Crystal record: Sc2AsSbO8 (Cmmm)

This crystal was modelled from Sc2BiSbO8 (Cmmm) by replacing Bi by As.

r2SCAN: meta-GGA DFT (VASP), gave the structure
HSE06: hybrid DFT (VASP), at the r2SCAN geometry
PBEsol: plane-wave DFT (VASP), relaxed for itself

Computing times, on virtual CPUs of a shared AMD EPYC server
Method | k-points | One run
r2SCAN (VASP) | 5×5×4 | 4.6 min on 1 CPU
PBEsol (VASP) | 5×5×4 | 3.1 min on 1 CPU
r2SCAN+rVV10 (VASP) | 5×5×4 | 4.9 min on 2 CPUs
mTASK (VASP) | 5×5×4 | 25 min on 1 CPU
HSE06 (VASP) | 3×3×2 | 6.1 min on 8 CPUs
DD-r2SCANH (VASP) | 3×3×2 | 6.9 min on 8 CPUs
One run is the wall time to compute the 12-atom cell from scratch, at fixed geometry with those k-points, plus any analysis of its bands, orbitals and charges, which differs between methods. One run of DD-r2SCANH (VASP) leaves out the run for its permittivity.

Spin-orbit coupling is left out of the properties listed below, though the crystal holds Sb.

{"space_group": "Cmmm (No. 65)", "abc_angstrom": [6.503, 6.801, 6.097], "angles": [90, 90, 90], "sites": [["O", "4g", 0.2772, 0, 0], ["O", "4h", 0.297, 0, 0.5], ["O", "8n", 0, 0.1827, 0.2352], ["Sc", "4l", 0, 0.5, 0.2433], ["Sb", "2d", 0, 0, 0.5], ["As", "2a", 0, 0, 0]]}

Sc has 6 O at 2.05 to 2.16 Å; Sb has 6 O at 1.93 to 2.04 Å; As has 6 O at 1.80 to 1.90 Å.

Band gap (eV): r2SCAN gives 1.82, HSE06 gives 3.00, PBEsol gives 1.14
Formation energy (eV/atom): r2SCAN gives −2.485, PBEsol gives −2.342
Volume per atom (Å³): r2SCAN gives 11.23, PBEsol gives 11.25
Bulk modulus (GPa): r2SCAN gives 201, PBEsol gives 192
Harmonic-mean electron mass (m_e): r2SCAN gives 0.360, PBEsol gives 0.331
Harmonic-mean hole mass (m_e): r2SCAN gives 1.83, PBEsol gives 1.76

In r2SCAN the gap is direct; the valence edge is mainly O p. The hybrid DD-r2SCANH in the program VASP disagrees on the band gap, giving 3.78 eV.

At 0 K, PBEsol finds no imaginary vibration at the zone centre.